Relaxed structures: GaSb

Shear strain was applied to GaSb between [001] and [110]. The strain is the decrease of the right angle between them, in hundredths of a radian. Only the atoms relaxed in the strained cells.

GaSb (F-43m), relaxed in N12 (VASP):
{"group": "F-43m", "cell": {"a": 6.117}, "sites": [["Ga", "4a", 0, 0, 0], ["Sb", "4d", 0.25, 0.25, 0.75]]}

GaSb (F-43m), relaxed in rev-vdW-DF2 (VASP):
{"group": "F-43m", "cell": {"a": 6.175}, "sites": [["Ga", "4a", 0, 0, 0], ["Sb", "4c", 0.25, 0.25, 0.25]]}

GaSb (F-43m), +1.2% shear strain between [001] and [110], relaxed in N12 (VASP):
{"group": "Cm", "cell": {"a": 7.449, "b": 4.325, "c": 4.325, "beta": 124.81}, "sites": [["Ga", "2a", 0.0001, 0, 0.9988], ["Sb", "2a", 0.2499, 0.5, 0.2512]]}

GaSb (F-43m), +1.2% shear strain between [001] and [110], relaxed in rev-vdW-DF2 (VASP):
{"group": "Cm", "cell": {"a": 7.52, "b": 4.367, "c": 4.367, "beta": 124.81}, "sites": [["Ga", "2a", 0.0001, 0, 0.9987], ["Sb", "2a", 0.2499, 0.5, 0.2513]]}

GaSb (F-43m), +1.2% shear strain between [001] and [110], relaxed in PBE0 (VASP):
{"group": "Cm", "cell": {"a": 7.464, "b": 4.334, "c": 4.334, "beta": 124.81}, "sites": [["Ga", "2a", 0, 0, 0.9988], ["Sb", "2a", 0.25, 0.5, 0.2512]]}

GaSb (F-43m), +1.2% shear strain between [001] and [110], relaxed in HSE06 (VASP):
{"group": "Cm", "cell": {"a": 7.472, "b": 4.338, "c": 4.338, "beta": 124.81}, "sites": [["Ga", "2a", 0, 0, 0.9988], ["Sb", "2a", 0.25, 0.5, 0.2512]]}

GaSb (F-43m), +2.4% shear strain between [001] and [110], relaxed in N12 (VASP):
{"group": "Cm", "cell": {"a": 7.407, "b": 4.325, "c": 4.325, "beta": 124.35}, "sites": [["Ga", "2a", 0.0001, 0, 0.9977], ["Sb", "2a", 0.2499, 0.5, 0.2523]]}

GaSb (F-43m), +2.4% shear strain between [001] and [110], relaxed in rev-vdW-DF2 (VASP):
{"group": "Cm", "cell": {"a": 7.478, "b": 4.367, "c": 4.367, "beta": 124.35}, "sites": [["Ga", "2a", 0.0001, 0, 0.9976], ["Sb", "2a", 0.2499, 0.5, 0.2524]]}

GaSb (F-43m), +2.4% shear strain between [001] and [110], relaxed in PBE0 (VASP):
{"group": "Cm", "cell": {"a": 7.422, "b": 4.334, "c": 4.334, "beta": 124.35}, "sites": [["Ga", "2a", 0, 0, 0.9977], ["Sb", "2a", 0.25, 0.5, 0.2523]]}

GaSb (F-43m), +2.4% shear strain between [001] and [110], relaxed in HSE06 (VASP):
{"group": "Cm", "cell": {"a": 7.429, "b": 4.338, "c": 4.339, "beta": 124.35}, "sites": [["Ga", "2a", 0, 0, 0.9977], ["Sb", "2a", 0.25, 0.5, 0.2523]]}

GaSb (F-43m), +3.6% shear strain between [001] and [110], relaxed in N12 (VASP):
{"group": "Cm", "cell": {"a": 7.364, "b": 4.325, "c": 4.326, "beta": 123.88}, "sites": [["Ga", "2a", 0.4998, 0.5, 0.0034], ["Sb", "2a", 0.2502, 0, 0.7466]]}

GaSb (F-43m), +3.6% shear strain between [001] and [110], relaxed in rev-vdW-DF2 (VASP):
{"group": "Cm", "cell": {"a": 7.435, "b": 4.367, "c": 4.367, "beta": 123.88}, "sites": [["Ga", "2a", 0.0002, 0, 0.9965], ["Sb", "2a", 0.2498, 0.5, 0.2535]]}

GaSb (F-43m), +3.6% shear strain between [001] and [110], relaxed in PBE0 (VASP):
{"group": "Cm", "cell": {"a": 7.379, "b": 4.334, "c": 4.335, "beta": 123.88}, "sites": [["Ga", "2a", 0.4999, 0.5, 0.0034], ["Sb", "2a", 0.2501, 0, 0.7466]]}

GaSb (F-43m), +3.6% shear strain between [001] and [110], relaxed in HSE06 (VASP):
{"group": "Cm", "cell": {"a": 7.387, "b": 4.338, "c": 4.339, "beta": 123.88}, "sites": [["Ga", "2a", 0.0001, 0, 0.9966], ["Sb", "2a", 0.2499, 0.5, 0.2534]]}
